Relaxed structures: Ni2TlS2

In Ni2TlS2, one S atom in 10 was replaced by Cl or Se. All runs used one cell of 25 atoms, in which the atoms and the lattice relaxed.

Cl substituting for S in Ni2TlS2 (I4/mmm), 1 in 10, relaxed in PBEsol (VASP):
{"group": "I4", "cell": {"a": 8.464, "c": 12.559}, "sites": [["Cl", "2a", 0, 0, 0.8337], ["Ni", "4b", 0, 0.5, 0.4293], ["Ni", "8c", 0.092, 0.2024, 0.4408], ["Ni", "8c", 0.1319, 0.2604, 0.9913], ["S", "2a", 0, 0, 0.5351], ["S", "8c", 0.1015, 0.6887, 0.0422], ["S", "8c", 0.1069, 0.7038, 0.3489], ["Tl", "2a", 0, 0, 0.1676], ["Tl", "8c", 0.0901, 0.7065, 0.7031]]}

Se substituting for S in Ni2TlS2 (I4/mmm), 1 in 10, relaxed in PBEsol (VASP):
{"group": "I4", "cell": {"a": 8.325, "c": 12.623}, "sites": [["Ni", "4b", 0, 0.5, 0.4438], ["Ni", "8c", 0.0974, 0.2008, 0.4495], ["Ni", "8c", 0.1045, 0.207, 0.9573], ["S", "2a", 0, 0, 0.5455], ["S", "8c", 0.0998, 0.696, 0.0466], ["S", "8c", 0.1026, 0.7022, 0.3534], ["Se", "2a", 0, 0, 0.8474], ["Tl", "2a", 0, 0, 0.1964], ["Tl", "8c", 0.102, 0.6961, 0.6989]]}
